Mo4Ru5Ag (C2/m)

This crystal was built from Nb4Ru5Pt (C2/m) by replacing Pt by Ag, then replacing Nb by Mo.

How was it computed?
Structure relaxed by r2SCAN in a DFT program. Also run on that structure: the hybrid HSE06. Relaxed separately: PBEsol and the machine-learned potential PET-MAD-S 1.6.

Computing times, on virtual CPUs of a shared AMD EPYC server
Method | k-points | One run
r2SCAN | 9×9×7 | 70 s on 2 CPUs
PBEsol | 9×9×7 | 94 s on 1 CPU
HSE06 | 9×9×7 | 70 s on 16 CPUs
HISS | 9×9×7 | 72 s on 16 CPUs
PET-MAD-S 1.6 | n/a | under 1 s on 1 CPU
One run is the wall time to compute the 10-atom cell from scratch, at fixed geometry with those k-points, plus any analysis of its bands, orbitals and charges, which differs between methods.

HSE06 tends to make a metal's bands too wide and its moments too large, so a GGA is often nearer to measurement. The density of states is a broadened average over interpolated bands, and can be 20% or more from the value at the Fermi level itself.

What does the calculation predict?
Property | Method and value
Formation energy (eV/atom) | r2SCAN gives 0.160, PBEsol gives 0.140, PET-MAD-S 1.6 gives 0.189
Volume per atom (Å³) | r2SCAN gives 14.66, PBEsol gives 14.41, PET-MAD-S 1.6 gives 14.66
Bulk modulus (GPa) | PBEsol gives 277, PET-MAD-S 1.6 gives 237
Density of states at E_F (states/eV per atom) | r2SCAN gives 0.68, HSE06 gives 0.48, PBEsol gives 0.75
Shear modulus (GPa) | PBEsol gives 132, PET-MAD-S 1.6 gives 106
Debye temperature from elasticity (K) | PBEsol gives 464, PET-MAD-S 1.6 gives 417

It has no band gap in r2SCAN, and the states at the Fermi level are mainly Ru d and Mo d. It has none in HSE06 or HISS either.

What is known of its stability?
At 0 K, PBEsol finds no imaginary vibration at the zone centre. In r2SCAN it is unstable against its elements.

Where are the atoms?
Monoclinic, C2/m (No. 12), with a = 13.962 Å, b = 3.948 Å, c = 5.406 Å, β = 100.4°
Mo 4i (0.2088, 0, 0.603), 4i (0.3951, 0, 0.176)
Ru 2a (0, 0, 0), 4i (0.1946, 0, 0.094), 4i (0.6002, 0, 0.300)
Ag 2c (0, 0, 1/2)